Relaxed structures: WNbVSi6

A uniaxial stress strained WNbVSi6 along [001]. Positive strain is tensile. Indices refer to the conventional cell of the ordered crystal (P2). The atoms and the rest of the lattice relaxed, so that the only stress is the imposed one.

WNbVSi6 (P2), -0.8% uniaxial strain along [001], relaxed in PBE (VASP):
{"group": "P2", "cell": {"a": 4.652, "b": 6.498, "c": 4.667, "beta": 119.33}, "sites": [["Nb", "1d", 0.5, 0.6663, 0.5], ["Si", "2e", 0.1579, 0.3278, 0.3255], ["Si", "2e", 0.1584, 0.6711, 0.8359], ["Si", "2e", 0.3175, 0.0011, 0.158], ["V", "1b", 0, 0.0004, 0.5], ["W", "1c", 0.5, 0.333, 0]]}

WNbVSi6 (P2), -1.6% uniaxial strain along [001], relaxed in PBE (VASP):
{"group": "P2", "cell": {"a": 4.614, "b": 6.509, "c": 4.663, "beta": 119.12}, "sites": [["Nb", "1d", 0.5, 0.6666, 0.5], ["Si", "2e", 0.1579, 0.3278, 0.3253], ["Si", "2e", 0.1589, 0.6713, 0.8364], ["Si", "2e", 0.3182, 0.001, 0.1587], ["V", "1b", 0, 0.0003, 0.5], ["W", "1c", 0.5, 0.3329, 0]]}

WNbVSi6 (P2), -2.4% uniaxial strain along [001], relaxed in PBE (VASP):
{"group": "P2", "cell": {"a": 4.577, "b": 6.52, "c": 4.66, "beta": 118.91}, "sites": [["Nb", "1d", 0.5, 0.6668, 0.5], ["Si", "2e", 0.158, 0.3278, 0.3252], ["Si", "2e", 0.1595, 0.6714, 0.837], ["Si", "2e", 0.3189, 0.0009, 0.1593], ["V", "1b", 0, 0.0001, 0.5], ["W", "1c", 0.5, 0.3328, 0]]}

WNbVSi6 (P2), -2.4% uniaxial strain along [001], other dimensions held, relaxed in PBE (VASP):
{"group": "P2", "cell": {"a": 4.577, "b": 6.487, "c": 4.644, "beta": 118.94}, "sites": [["Nb", "1d", 0.5, 0.6666, 0.5], ["Si", "2e", 0.1578, 0.3277, 0.3252], ["Si", "2e", 0.1591, 0.6715, 0.8366], ["Si", "2e", 0.3186, 0.0009, 0.1591], ["V", "1b", 0, 0.0001, 0.5], ["W", "1c", 0.5, 0.333, 0]]}
